Relaxed structures from a DFT study of interstitial Mg in ZrO2 (Pca21)

They can include metastable forms and reference structures, such as a clean host or a free molecule. Learned potentials proposed many of the starting structures, and made any amorphous part.

A periodic cell (MgO64Zr32, charge -2), relaxed in r2SCAN:
97
Lattice="10.5722 0 0 5.2861 -10.1442 0 5.2861 0 -10.1948" pbc="T T T"
Zr 10.76 -9.01 -10.155
Mg 16.554 -6.34 -10.162
Zr 13.528 -1.194 -10.184
Zr 8.68 -6.363 -10.008
Zr 15.98 -3.453 -9.952
O 14.863 -5.057 -9.081
O 14.662 -9.925 -8.917
O 19.806 -9.771 -8.866
O 12.09 -5.189 -8.919
O 17.446 -5.209 -8.927
O 11.984 -0.189 -8.921
O 6.793 -0.141 -8.877
O 9.452 -4.742 -8.833
O 16.532 -7.825 -8.514
O 14.087 -2.353 -8.525
O 11.352 -2.824 -8.375
O 8.669 -2.147 -8.38
O 11.313 -8.054 -8.27
O 13.908 -7.203 -8.296
O 8.584 -7.179 -8.065
O 6.075 -2.888 -8.094
Zr 10.466 -6.299 -7.658
Zr 13.077 -3.881 -7.656
Zr 10.428 -1.171 -7.66
Zr 5.147 -1.081 -7.72
Zr 13.093 -8.907 -7.608
Zr 18.297 -8.948 -7.616
Zr 7.857 -3.878 -7.625
Zr 15.735 -6.221 -7.52
O 14.486 -9.909 -6.361
O 11.858 -5.208 -6.373
O 14.496 -4.815 -6.418
O 11.804 -0.156 -6.369
O 9.143 -9.918 -6.346
O 6.556 -5.223 -6.333
O 9.201 -4.87 -6.346
O 6.536 -0.158 -6.346
O 12.536 -2.821 -5.909
O 9.888 -2.158 -5.871
O 7.161 -7.896 -5.846
O 12.525 -7.913 -5.788
O 15.145 -7.22 -5.8
O 7.287 -2.868 -5.752
O 4.584 -2.147 -5.811
O 9.907 -7.223 -5.691
Zr 10.775 -8.93 -5.058
Zr 16.037 -8.938 -5.09
Zr 8.11 -6.225 -5.118
Zr 13.373 -6.185 -5.132
Zr 5.507 -3.803 -5.098
Zr 10.759 -3.847 -5.15
Zr 13.417 -1.181 -5.078
Zr 8.083 -1.116 -5.125
O 9.367 -4.793 -3.86
O 14.632 -4.811 -3.857
O 9.379 -9.952 -3.804
O 14.658 -9.885 -3.806
O 6.754 -5.207 -3.797
O 11.989 -5.233 -3.83
O 6.763 -0.117 -3.79
O 12.014 -0.133 -3.847
O 13.899 -7.188 -3.376
O 11.351 -2.797 -3.402
O 8.643 -2.143 -3.422
O 6.039 -7.894 -3.341
O 8.63 -7.279 -3.334
O 6.006 -2.842 -3.261
O 11.307 -7.933 -3.204
O 3.354 -2.178 -3.23
Zr 10.333 -6.187 -2.665
Zr 7.757 -8.943 -2.569
Zr 5.13 -6.197 -2.64
Zr 5.153 -1.156 -2.554
Zr 10.389 -1.171 -2.632
Zr 13.127 -8.82 -2.468
Zr 12.984 -3.889 -2.49
Zr 7.83 -3.781 -2.504
O 8.87 -5.158 -1.423
O 11.455 -5.014 -1.351
O 14.484 -10.033 -1.269
O 9.161 -9.937 -1.285
O 3.848 -4.869 -1.262
O 1.238 -0.231 -1.311
O 6.56 -0.156 -1.286
O 6.364 -5.285 -1.221
O 9.607 -2.494 -1.174
O 4.507 -7.532 -1.117
O 9.864 -7.344 -0.759
O 7.211 -7.997 -0.727
O 7.175 -2.852 -0.725
O 1.923 -2.826 -0.676
O 4.584 -2.129 -0.717
O 12.501 -7.828 -0.625
Zr 10.74 -9.1 -0.038
Zr 8.015 -6.294 -0.001
Zr 5.471 -3.822 -0.008
Zr 2.803 -1.134 -0.007

A periodic cell (MgO64Zr32, charge +2), relaxed in HSE06:
97
Lattice="10.5722 0 0 5.2861 -10.1442 0 5.2861 0 -10.1948" pbc="T T T"
Zr 10.719 -8.943 -10.155
Zr 10.729 -3.867 -10.193
Zr 8.093 -1.336 -10.167
Mg 13.756 -8.743 -9.99
O 12.392 -9.964 -9.071
O 14.928 -9.996 -8.997
O 20.119 -10.056 -8.879
O 11.993 -5.213 -8.915
O 17.289 -5.208 -8.915
O 9.356 -4.878 -8.914
O 14.641 -4.916 -8.929
O 12.228 -0.109 -8.915
O 13.866 -7.359 -8.535
O 6.084 -2.749 -8.505
O 16.669 -7.893 -8.412
O 8.667 -7.293 -8.438
O 11.315 -2.833 -8.424
O 13.959 -2.263 -8.383
O 8.668 -2.216 -8.402
O 11.262 -7.901 -8.31
Zr 15.677 -6.287 -7.686
Zr 10.432 -1.193 -7.65
Zr 18.404 -8.915 -7.571
Zr 10.376 -6.257 -7.633
Zr 7.759 -3.897 -7.641
Zr 13.022 -3.883 -7.616
Zr 5.089 -1.279 -7.549
Zr 13.031 -8.808 -7.341
O 14.376 -10.042 -6.372
O 6.439 -5.281 -6.381
O 11.746 -5.262 -6.353
O 9.082 -4.916 -6.355
O 14.407 -4.929 -6.37
O 11.739 -0.172 -6.38
O 6.436 -0.133 -6.411
O 9.084 -10.021 -6.316
O 14.94 -7.428 -6.046
O 9.757 -7.33 -5.869
O 7.128 -2.865 -5.894
O 9.809 -2.251 -5.861
O 17.702 -7.936 -5.833
O 12.45 -2.89 -5.847
O 4.504 -2.257 -5.83
O 12.371 -7.91 -5.677
Zr 10.636 -8.979 -5.051
Zr 15.968 -8.978 -5.134
Zr 8.061 -6.271 -5.077
Zr 13.357 -6.211 -5.058
Zr 5.425 -3.931 -5.088
Zr 10.682 -3.904 -5.077
Zr 8.06 -1.241 -5.101
Zr 13.316 -1.238 -5.075
O 6.674 -0.206 -3.857
O 11.944 -0.204 -3.851
O 9.297 -10 -3.794
O 14.613 -9.984 -3.835
O 11.97 -5.286 -3.802
O 6.697 -5.245 -3.822
O 9.343 -4.94 -3.811
O 14.628 -4.928 -3.826
O 5.975 -7.942 -3.362
O 8.637 -7.317 -3.307
O 13.949 -7.299 -3.331
O 5.991 -2.865 -3.305
O 11.275 -2.88 -3.306
O 3.345 -2.235 -3.296
O 8.636 -2.219 -3.323
O 11.244 -8.008 -3.219
Zr 7.697 -8.996 -2.631
Zr 13.073 -9.001 -2.615
Zr 7.746 -3.87 -2.572
Zr 13.023 -3.913 -2.568
Zr 5.114 -6.289 -2.53
Zr 10.386 -6.323 -2.522
Zr 5.094 -1.201 -2.548
Zr 10.404 -1.183 -2.548
O 9.037 -9.968 -1.254
O 14.416 -9.964 -1.262
O 11.76 -5.289 -1.261
O 6.484 -5.212 -1.282
O 3.843 -4.891 -1.283
O 9.149 -4.893 -1.294
O 6.551 -0.238 -1.298
O 1.152 -0.147 -1.29
O 12.594 -7.911 -0.82
O 7.174 -7.833 -0.825
O 12.48 -2.914 -0.793
O 4.562 -2.208 -0.763
O 9.864 -2.232 -0.78
O 9.814 -7.38 -0.658
O 4.593 -7.248 -0.734
O 7.23 -2.893 -0.74
Zr 11.081 -8.973 -0.001
Zr 13.401 -6.217 0
Zr 8.041 -6.068 -0.038
Zr 10.743 -3.9 -0.017
Zr 8.166 -1.239 0.001

A periodic cell (MgO64Zr32, charge +1, net moment 1 μB), relaxed in HSE06:
97
Lattice="10.5722 0 0 5.2861 -10.1442 0 5.2861 0 -10.1948" pbc="T T T"
Zr 18.711 -6.213 -10.18
Zr 16.055 -3.889 -10.183
Zr 10.712 -3.82 -10.172
Zr 8.063 -1.245 -10.163
Zr 13.45 -1.207 -10.194
Zr 10.767 -8.94 -10.117
Mg 13.816 -8.56 -10.065
O 19.941 -9.964 -8.893
O 14.685 -9.928 -8.94
O 17.287 -5.26 -8.92
O 11.98 -5.189 -8.9
O 9.358 -4.88 -8.91
O 14.624 -4.865 -8.93
O 12.073 -0.165 -8.918
O 6.652 -0.349 -8.823
O 13.871 -7.286 -8.501
O 16.638 -7.941 -8.387
O 8.65 -7.259 -8.381
O 5.992 -2.926 -8.362
O 11.289 -2.833 -8.37
O 8.649 -2.218 -8.394
O 13.938 -2.206 -8.367
O 11.239 -7.956 -8.325
Zr 15.662 -6.287 -7.687
Zr 12.954 -9.001 -7.55
Zr 18.392 -8.947 -7.598
Zr 10.391 -6.25 -7.617
Zr 7.745 -3.902 -7.63
Zr 13.037 -3.85 -7.598
Zr 5.114 -1.209 -7.625
Zr 10.392 -1.171 -7.635
O 14.405 -10.011 -6.36
O 6.468 -5.282 -6.376
O 11.763 -5.242 -6.353
O 9.117 -4.909 -6.359
O 14.414 -4.918 -6.379
O 11.769 -0.18 -6.383
O 9.133 -9.994 -6.336
O 6.457 -0.184 -6.306
O 15.093 -7.322 -5.934
O 7.212 -7.964 -5.806
O 12.449 -7.927 -5.774
O 9.826 -7.288 -5.839
O 7.204 -2.893 -5.823
O 12.488 -2.882 -5.807
O 4.548 -2.238 -5.816
O 9.846 -2.221 -5.841
Zr 16 -8.964 -5.139
Zr 10.717 -8.945 -5.053
Zr 8.083 -6.259 -5.088
Zr 13.378 -6.255 -5.093
Zr 5.441 -3.915 -5.103
Zr 10.712 -3.892 -5.075
Zr 8.085 -1.212 -5.084
Zr 13.381 -1.213 -5.086
O 9.342 -9.977 -3.799
O 14.658 -9.971 -3.827
O 12 -5.27 -3.811
O 6.723 -5.24 -3.81
O 9.361 -4.908 -3.814
O 14.655 -4.909 -3.818
O 6.724 -0.177 -3.811
O 11.983 -0.198 -3.837
O 6.002 -7.934 -3.349
O 8.681 -7.286 -3.307
O 13.967 -7.282 -3.311
O 11.291 -2.878 -3.269
O 6.007 -2.843 -3.289
O 3.364 -2.203 -3.264
O 8.667 -2.183 -3.273
O 11.301 -7.966 -3.228
Zr 7.729 -8.955 -2.659
Zr 13.121 -8.986 -2.596
Zr 13.047 -3.904 -2.562
Zr 7.754 -3.844 -2.577
Zr 5.139 -6.273 -2.521
Zr 10.418 -6.281 -2.533
Zr 5.118 -1.181 -2.547
Zr 10.438 -1.169 -2.53
O 14.464 -9.969 -1.278
O 11.796 -5.27 -1.264
O 6.477 -5.153 -1.273
O 3.86 -4.864 -1.268
O 9.169 -4.843 -1.3
O 6.587 -0.223 -1.289
O 1.254 -0.119 -1.255
O 9.115 -9.877 -1.241
O 7.184 -7.734 -0.878
O 12.595 -7.934 -0.771
O 9.864 -7.301 -0.653
O 4.592 -7.245 -0.727
O 1.935 -2.887 -0.743
O 7.241 -2.878 -0.709
O 9.904 -2.187 -0.717
O 4.577 -2.142 -0.732
Zr 11.068 -8.976 -0.008
Zr 8.037 -5.977 -0.024

A periodic cell (MgO64Zr32), relaxed in HSE06:
97
Lattice="10.5722 0 0 5.2861 -10.1442 0 5.2861 0 -10.1948" pbc="T T T"
Zr 10.738 -8.9 -10.163
Zr 13.405 -6.286 -10.169
Zr 18.653 -6.219 -10.189
Zr 10.759 -3.906 -10.182
Zr 16.02 -3.902 -10.16
Zr 13.401 -1.233 -10.047
O 19.932 -9.947 -8.96
O 14.651 -9.979 -8.917
O 17.305 -5.259 -8.882
O 12.018 -5.239 -8.92
O 9.388 -4.89 -8.918
O 14.654 -4.901 -8.882
O 6.7 -0.131 -8.93
O 12.008 -0.147 -8.946
O 11.383 -2.831 -8.474
O 11.307 -7.901 -8.411
O 16.578 -7.924 -8.38
O 8.671 -7.262 -8.407
O 13.945 -7.274 -8.389
O 6.016 -2.862 -8.367
O 13.978 -2.205 -8.355
O 8.644 -2.196 -8.271
Zr 13.069 -8.948 -7.668
Zr 18.325 -8.921 -7.673
Zr 5.178 -1.153 -7.68
Zr 10.415 -1.197 -7.704
Zr 10.409 -6.248 -7.627
Zr 15.724 -6.248 -7.604
Zr 7.738 -3.866 -7.599
Zr 13.064 -3.908 -7.631
O 9.175 -9.925 -6.414
O 14.471 -9.929 -6.411
O 11.779 -5.23 -6.378
O 9.138 -4.901 -6.36
O 6.537 -0.167 -6.39
O 11.799 -0.167 -6.418
O 6.463 -5.207 -6.33
O 14.407 -4.872 -6.338
O 7.221 -7.932 -5.866
O 12.487 -7.919 -5.868
O 12.461 -2.845 -5.919
O 4.607 -2.154 -5.941
O 9.898 -2.194 -5.855
O 9.865 -7.282 -5.828
O 15.14 -7.277 -5.843
O 7.207 -2.855 -5.781
Zr 8.172 -1.154 -5.22
Zr 13.384 -1.162 -5.215
Zr 10.767 -8.974 -5.087
Zr 16.031 -8.972 -5.124
Zr 8.092 -6.271 -5.114
Zr 13.388 -6.239 -5.1
Zr 10.762 -3.878 -5.092
Zr 5.379 -3.773 -5.015
O 14.75 -10.011 -3.858
O 12.035 -0.21 -3.851
O 6.936 -0.082 -3.895
O 9.291 -9.967 -3.834
O 6.723 -5.269 -3.826
O 12.013 -5.234 -3.827
O 14.692 -4.969 -3.814
O 9.378 -4.915 -3.823
O 3.441 -2.476 -3.691
O 5.997 -7.94 -3.328
O 11.279 -7.937 -3.303
O 8.629 -7.254 -3.277
O 13.945 -7.268 -3.331
O 11.286 -2.876 -3.266
O 8.65 -2.268 -3.33
O 5.984 -2.843 -3.184
Zr 7.709 -8.938 -2.566
Zr 5.13 -6.257 -2.563
Zr 7.816 -4.077 -2.58
Zr 13.059 -8.823 -2.517
Zr 10.424 -6.27 -2.546
Zr 13.013 -3.82 -2.473
Mg 7.159 -1.446 -2.491
Zr 10.435 -1.18 -2.542
Zr 4.513 -1.279 -2.403
O 6.316 -0.166 -1.353
O 8.929 -0.003 -1.37
O 11.784 -5.293 -1.264
O 6.525 -5.24 -1.277
O 3.876 -4.89 -1.268
O 9.151 -4.911 -1.259
O 1.091 -0.086 -1.282
O 9.055 -9.827 -1.191
O 7.279 -2.776 -0.897
O 7.166 -7.881 -0.755
O 4.49 -7.334 -0.821
O 12.474 -7.931 -0.731
O 9.856 -7.253 -0.737
O 9.914 -2.201 -0.689
O 1.912 -3.011 -0.608
O 4.586 -2.205 -0.527
Zr 10.696 -8.976 -0.029
Zr 2.755 -1.228 -0.035

A periodic cell (MgO64Zr32, charge -1, net moment 1 μB), relaxed in HSE06:
97
Lattice="10.5722 0 0 5.2861 -10.1442 0 5.2861 0 -10.1948" pbc="T T T"
Zr 10.601 -8.905 -10.177
Zr 16.133 -3.874 -10.182
Zr 13.376 -1.225 -10.17
Mg 13.462 -9.071 -9.884
Zr 7.962 -1.749 -9.797
O 6.798 -0.085 -9.014
O 9.529 -0.007 -9.001
O 19.966 -9.96 -8.883
O 17.169 -5.385 -8.878
O 12.021 -5.248 -8.926
O 9.403 -4.963 -8.908
O 14.619 -4.9 -8.931
O 12.112 -0.138 -8.892
O 13.958 -7.473 -8.655
O 6.116 -2.686 -8.51
O 16.59 -7.974 -8.356
O 8.671 -7.294 -8.414
O 11.311 -2.858 -8.42
O 13.979 -2.2 -8.356
O 11.323 -7.938 -8.249
O 8.725 -2.231 -7.993
Zr 15.643 -6.278 -7.687
Zr 7.743 -3.978 -7.694
Zr 13.06 -3.869 -7.662
Zr 18.357 -8.919 -7.615
Zr 10.423 -6.279 -7.613
Zr 10.464 -1.175 -7.612
Zr 5.19 -1.079 -7.639
Zr 13.116 -8.588 -7.123
O 6.442 -5.287 -6.368
O 11.77 -5.234 -6.366
O 9.122 -4.927 -6.372
O 14.461 -4.87 -6.396
O 11.81 -0.177 -6.352
O 9.14 -9.958 -6.342
O 14.453 -9.999 -6.322
O 6.508 -0.095 -6.331
O 14.929 -7.462 -6.031
O 12.509 -2.887 -5.869
O 4.599 -2.172 -5.875
O 7.16 -7.932 -5.826
O 9.828 -7.293 -5.796
O 7.188 -2.886 -5.798
O 9.902 -2.163 -5.716
O 12.411 -7.986 -5.354
Zr 16.006 -9.016 -5.088
Zr 8.065 -6.25 -5.087
Zr 13.361 -6.188 -5.099
Zr 5.443 -3.856 -5.105
Zr 10.683 -3.897 -5.112
Zr 8.099 -1.224 -5.074
Zr 13.377 -1.222 -5.125
Zr 10.647 -8.997 -4.986
O 14.632 -4.907 -3.864
O 9.292 -10.012 -3.784
O 14.645 -9.967 -3.772
O 11.949 -5.269 -3.818
O 6.695 -5.216 -3.831
O 9.32 -4.898 -3.835
O 6.669 -0.223 -3.783
O 11.992 -0.205 -3.844
O 5.98 -7.886 -3.382
O 11.252 -2.883 -3.392
O 3.37 -2.241 -3.36
O 8.617 -7.264 -3.285
O 13.93 -7.256 -3.254
O 5.956 -2.859 -3.236
O 8.624 -2.188 -3.247
O 11.187 -8.027 -3.099
Zr 7.702 -8.969 -2.605
Zr 13.044 -8.966 -2.577
Zr 5.096 -6.243 -2.572
Zr 7.734 -3.858 -2.567
Zr 12.991 -3.868 -2.613
Zr 10.38 -6.269 -2.532
Zr 5.044 -1.184 -2.467
Zr 10.44 -1.237 -2.469
O 6.301 -10.052 -1.372
O 9.127 -9.78 -1.279
O 6.491 -5.234 -1.294
O 11.824 -5.231 -1.272
O 3.847 -4.84 -1.314
O 9.161 -4.847 -1.312
O 14.333 -9.957 -1.221
O 6.482 -0.227 -1.237
O 12.23 -2.639 -1.112
O 7.172 -7.843 -0.756
O 12.554 -7.921 -0.725
O 4.566 -7.202 -0.743
O 9.876 -7.219 -0.706
O 7.172 -2.885 -0.727
O 4.445 -2.244 -0.693
O 9.803 -2.2 -0.707
Zr 8.104 -6.127 -0.06
Zr 10.901 -8.936 -0.011
Zr 13.381 -6.161 -0.009
Zr 5.436 -3.903 -0.008

A periodic cell (MgO64Zr32, charge -2), relaxed in HSE06:
97
Lattice="10.5722 0 0 5.2861 -10.1442 0 5.2861 0 -10.1948" pbc="T T T"
Zr 10.582 -8.914 -10.189
Zr 16.155 -8.909 -10.177
Zr 18.66 -6.158 -10.19
Zr 16.133 -3.888 -10.177
Zr 13.36 -1.23 -10.158
Mg 13.419 -9.141 -9.876
Zr 7.97 -1.788 -9.789
O 6.743 -0.16 -9.071
O 9.529 -0.083 -9.038
O 19.953 -9.959 -8.886
O 17.141 -5.399 -8.879
O 12.011 -5.269 -8.947
O 9.407 -4.967 -8.904
O 14.588 -4.914 -8.935
O 12.106 -0.139 -8.888
O 14.032 -7.569 -8.74
O 6.107 -2.717 -8.49
O 8.69 -7.291 -8.399
O 11.319 -2.864 -8.435
O 11.351 -7.958 -8.263
O 16.589 -7.983 -8.327
O 13.98 -2.206 -8.348
O 8.728 -2.265 -7.981
Zr 7.733 -4.008 -7.686
Zr 13.061 -3.904 -7.662
Zr 18.358 -8.917 -7.619
Zr 10.461 -6.282 -7.611
Zr 15.573 -6.284 -7.642
Zr 10.469 -1.185 -7.617
Zr 5.197 -1.079 -7.646
Zr 13.142 -8.48 -7.113
O 9.156 -9.944 -6.351
O 6.456 -5.295 -6.362
O 11.742 -5.162 -6.362
O 9.124 -4.929 -6.373
O 14.514 -4.769 -6.364
O 11.825 -0.181 -6.362
O 14.469 -9.972 -6.346
O 6.525 -0.073 -6.349
O 14.999 -7.44 -5.961
O 12.511 -2.864 -5.872
O 7.199 -7.951 -5.809
O 9.872 -7.279 -5.785
O 7.199 -2.878 -5.791
O 4.628 -2.131 -5.847
O 9.904 -2.134 -5.714
O 12.445 -8.006 -5.288
Zr 16.015 -9.03 -5.093
Zr 8.066 -6.245 -5.097
Zr 13.354 -6.178 -5.148
Zr 10.672 -3.872 -5.104
Zr 5.453 -3.848 -5.1
Zr 8.097 -1.192 -5.097
Zr 13.39 -1.216 -5.135
Zr 10.666 -9.004 -4.99
O 14.634 -4.893 -3.852
O 9.294 -9.999 -3.787
O 14.634 -9.959 -3.778
O 11.935 -5.259 -3.827
O 6.697 -5.21 -3.836
O 9.31 -4.883 -3.84
O 6.664 -0.231 -3.78
O 11.995 -0.207 -3.85
O 5.979 -7.883 -3.381
O 11.251 -2.877 -3.381
O 3.361 -2.232 -3.352
O 8.611 -7.248 -3.286
O 8.62 -2.184 -3.259
O 13.918 -7.242 -3.218
O 5.951 -2.855 -3.215
O 11.174 -8.032 -3.089
Zr 7.698 -8.962 -2.615
Zr 13.027 -8.948 -2.574
Zr 10.386 -6.256 -2.554
Zr 5.079 -6.244 -2.582
Zr 7.73 -3.853 -2.572
Zr 12.997 -3.879 -2.623
Zr 5.036 -1.174 -2.46
Zr 10.425 -1.24 -2.468
O 6.268 -10.032 -1.406
O 9.102 -9.777 -1.283
O 6.496 -5.245 -1.301
O 11.829 -5.231 -1.28
O 3.845 -4.845 -1.307
O 9.161 -4.843 -1.319
O 14.307 -9.964 -1.221
O 6.451 -0.212 -1.221
O 12.224 -2.648 -1.103
O 7.173 -7.861 -0.751
O 12.546 -7.923 -0.698
O 4.563 -7.203 -0.736
O 9.893 -7.197 -0.747
O 7.169 -2.886 -0.731
O 4.44 -2.265 -0.702
O 9.796 -2.2 -0.703
Zr 8.118 -6.15 -0.081
Zr 5.44 -3.921 -0.015

A periodic cell (MgO64Zr32, charge +1, net moment 1 μB), relaxed in HSE06:
97
Lattice="10.5722 0 0 5.2861 -10.1442 0 5.2861 0 -10.1948" pbc="T T T"
Zr 10.714 -8.935 -10.168
Zr 10.732 -3.87 -10.191
Zr 8.08 -1.34 -10.16
Mg 13.87 -8.746 -10.071
Zr 16.529 -8.935 -10.039
O 12.362 -9.986 -9.089
O 14.903 -9.997 -8.997
O 20.082 -10.066 -8.901
O 11.991 -5.242 -8.916
O 17.28 -5.218 -8.913
O 9.352 -4.865 -8.916
O 14.629 -4.913 -8.928
O 12.135 -0.308 -8.8
O 13.877 -7.37 -8.547
O 6.091 -2.753 -8.507
O 8.669 -7.26 -8.445
O 11.288 -2.894 -8.392
O 13.969 -2.289 -8.394
O 8.667 -2.218 -8.385
O 11.25 -7.92 -8.319
O 16.634 -7.905 -8.258
Zr 10.445 -1.192 -7.657
Zr 18.394 -8.936 -7.612
Zr 10.372 -6.264 -7.638
Zr 15.664 -6.247 -7.65
Zr 7.763 -3.901 -7.633
Zr 13.008 -3.889 -7.619
Zr 5.075 -1.282 -7.563
Zr 13.038 -8.853 -7.418
O 14.393 -10.027 -6.379
O 6.441 -5.265 -6.37
O 9.086 -4.918 -6.352
O 14.399 -4.927 -6.37
O 6.456 -0.167 -6.427
O 9.107 -10.036 -6.339
O 11.744 -5.267 -6.35
O 11.744 -0.177 -6.343
O 14.98 -7.382 -5.998
O 9.777 -7.327 -5.872
O 7.141 -2.87 -5.878
O 7.169 -7.952 -5.781
O 12.457 -2.89 -5.844
O 4.508 -2.264 -5.842
O 9.813 -2.249 -5.843
O 12.399 -7.929 -5.736
Zr 10.654 -8.989 -5.091
Zr 15.981 -8.964 -5.138
Zr 8.077 -6.285 -5.064
Zr 13.349 -6.23 -5.068
Zr 5.428 -3.915 -5.071
Zr 10.683 -3.91 -5.072
Zr 8.073 -1.23 -5.109
Zr 13.319 -1.224 -5.085
O 6.67 -0.211 -3.856
O 9.305 -9.987 -3.815
O 14.613 -9.98 -3.844
O 11.986 -5.277 -3.803
O 6.702 -5.241 -3.818
O 9.359 -4.945 -3.8
O 14.63 -4.924 -3.83
O 11.943 -0.213 -3.842
O 13.955 -7.299 -3.352
O 11.246 -7.992 -3.303
O 5.965 -7.941 -3.345
O 8.634 -7.305 -3.28
O 5.982 -2.861 -3.285
O 11.273 -2.871 -3.309
O 3.354 -2.23 -3.31
O 8.624 -2.216 -3.321
Zr 7.686 -9 -2.647
Zr 13.054 -8.986 -2.626
Zr 7.75 -3.87 -2.567
Zr 13.017 -3.9 -2.579
Zr 10.389 -1.175 -2.556
Zr 10.408 -6.35 -2.493
Zr 5.11 -6.28 -2.544
Zr 5.085 -1.176 -2.527
O 8.934 -10.057 -1.316
O 14.392 -9.944 -1.267
O 6.484 -5.219 -1.283
O 11.75 -5.232 -1.267
O 3.843 -4.877 -1.29
O 9.14 -4.883 -1.287
O 6.558 -0.205 -1.267
O 1.094 -0.13 -1.299
O 12.552 -7.783 -0.95
O 7.19 -7.851 -0.815
O 12.468 -2.895 -0.803
O 9.85 -2.225 -0.784
O 9.846 -7.358 -0.667
O 4.595 -7.237 -0.744
O 7.223 -2.891 -0.731
O 4.568 -2.212 -0.75
Zr 13.409 -6.198 -0.008
Zr 8.047 -6.081 -0.041
Zr 10.729 -3.891 -0.019
Zr 8.156 -1.229 -0.002

A periodic cell (MgO64Zr32), relaxed in HSE06:
97
Lattice="10.5722 0 0 5.2861 -10.1442 0 5.2861 0 -10.1948" pbc="T T T"
Zr 16.04 -3.874 -10.187
Zr 10.717 -3.821 -10.168
Zr 8.052 -1.229 -10.165
Zr 13.431 -1.169 -10.186
Zr 10.772 -8.935 -10.127
Zr 16.476 -8.943 -10.073
Mg 13.925 -8.574 -10.117
O 14.669 -9.956 -8.937
O 19.933 -9.982 -8.904
O 17.281 -5.274 -8.923
O 11.981 -5.221 -8.903
O 9.356 -4.876 -8.91
O 14.616 -4.868 -8.93
O 6.634 -0.36 -8.826
O 12.011 -0.323 -8.808
O 13.897 -7.309 -8.525
O 8.662 -7.264 -8.409
O 5.988 -2.94 -8.353
O 8.641 -2.229 -8.388
O 13.941 -2.226 -8.366
O 11.246 -7.969 -8.33
O 16.635 -7.942 -8.284
O 11.262 -2.894 -8.338
Zr 15.654 -6.256 -7.669
Zr 12.966 -9.017 -7.59
Zr 18.383 -8.973 -7.625
Zr 10.384 -6.257 -7.629
Zr 7.747 -3.908 -7.631
Zr 13.024 -3.855 -7.605
Zr 5.108 -1.221 -7.627
Zr 10.391 -1.184 -7.631
O 9.144 -10.009 -6.351
O 14.41 -10.011 -6.365
O 6.466 -5.277 -6.368
O 11.759 -5.252 -6.351
O 9.116 -4.916 -6.359
O 14.409 -4.919 -6.38
O 6.47 -0.197 -6.317
O 11.768 -0.185 -6.343
O 9.828 -7.293 -5.854
O 15.098 -7.31 -5.926
O 7.227 -7.969 -5.78
O 12.462 -7.932 -5.808
O 7.207 -2.893 -5.817
O 12.492 -2.886 -5.804
O 4.55 -2.241 -5.811
O 9.842 -2.228 -5.82
Zr 10.726 -8.952 -5.082
Zr 16.005 -8.957 -5.139
Zr 8.091 -6.269 -5.078
Zr 13.371 -6.262 -5.097
Zr 5.445 -3.904 -5.09
Zr 10.713 -3.9 -5.07
Zr 8.087 -1.204 -5.084
Zr 13.378 -1.206 -5.089
O 9.345 -9.967 -3.818
O 14.656 -9.968 -3.833
O 12.015 -5.258 -3.81
O 6.727 -5.234 -3.806
O 9.373 -4.912 -3.806
O 14.656 -4.899 -3.82
O 6.715 -0.178 -3.807
O 11.98 -0.202 -3.826
O 5.997 -7.93 -3.342
O 11.3 -7.949 -3.298
O 8.679 -7.283 -3.297
O 13.98 -7.28 -3.337
O 11.285 -2.867 -3.271
O 5.999 -2.836 -3.275
O 3.364 -2.191 -3.267
O 8.654 -2.178 -3.267
Zr 7.726 -8.962 -2.665
Zr 13.104 -8.964 -2.598
Zr 13.041 -3.885 -2.562
Zr 7.75 -3.836 -2.565
Zr 5.139 -6.263 -2.532
Zr 10.436 -6.296 -2.511
Zr 5.111 -1.157 -2.527
Zr 10.422 -1.16 -2.529
O 9.04 -9.945 -1.295
O 14.454 -9.941 -1.282
O 6.48 -5.158 -1.274
O 11.784 -5.209 -1.272
O 3.86 -4.857 -1.275
O 9.159 -4.824 -1.294
O 6.594 -0.199 -1.266
O 1.216 -0.117 -1.256
O 7.216 -7.761 -0.866
O 12.576 -7.803 -0.909
O 9.892 -7.255 -0.675
O 4.616 -7.232 -0.735
O 1.922 -2.867 -0.744
O 7.23 -2.869 -0.697
O 9.886 -2.173 -0.717
O 4.575 -2.15 -0.724
Zr 13.428 -6.204 0
Zr 8.046 -5.995 -0.032
